Crystal record: Zr4Ru8SnGe3 (Pm-3m)

Zr4Ru8SnGe3 was modelled from TiRu2Ge (Fm-3m) by replacing 25% of the Ge by Sn in an ordered pattern, then replacing Ti by Zr.

r2SCAN: meta-GGA DFT (VASP), gave the structure
HSE06: hybrid DFT (VASP), at the r2SCAN geometry
PBEsol: plane-wave DFT (VASP), relaxed for itself
PET-OMat-S: machine-learned potential, relaxed for itself

Computing times, on virtual CPUs of a shared Intel Xeon server
Method | k-points | One run
r2SCAN (VASP) | 5×5×5 | not given
r2SCAN (GPAW) | 5×5×5 | 17 min on 8 CPUs
PBEsol (VASP) | 5×5×5 | not given
r2SCAN-L (VASP) | 5×5×5 | not given
HSE06 (VASP) | 3×3×3 | not given
PET-OMat-S | n/a | under 1 s on 1 CPU
One run is the wall time to compute the 16-atom cell from scratch, at fixed geometry with those k-points, plus any analysis of its bands, orbitals and charges, which differs between methods.

The crystal is cubic (Pm-3m). Its primitive cell in extended XYZ format, in Å:
16
Lattice="0 -6.2985 0 -6.2985 0 0 0 0 -6.2985" pbc="T T T"
Zr 0 0 0
Zr -3.149 0 -3.149
Zr 0 -3.149 -3.149
Zr -3.149 -3.149 0
Sn -3.149 -3.149 -3.149
Ge 0 -3.149 0
Ge -3.149 0 0
Ge 0 0 -3.149
Ru -4.744 -4.744 -4.744
Ru -1.555 -4.744 -1.555
Ru -4.744 -1.555 -1.555
Ru -1.555 -1.555 -4.744
Ru -1.555 -1.555 -1.555
Ru -4.744 -1.555 -4.744
Ru -1.555 -4.744 -4.744
Ru -4.744 -4.744 -1.555

At 0 K, PET-OMat-S finds no imaginary vibration at the zone centre.

Property | Method and value
Band gap (eV) | r2SCAN gives 0.09, HSE06 gives 0.62, PBEsol gives 0.00
Formation energy (eV/atom) | r2SCAN gives −0.658, PBEsol gives −0.607, PET-OMat-S gives −0.581
Volume per atom (Å³) | r2SCAN gives 15.62, PBEsol gives 15.34, PET-OMat-S gives 15.85
Bulk modulus (GPa) | PET-OMat-S gives 199

The r2SCAN gap is so narrow that the bands may be crossed or inverted.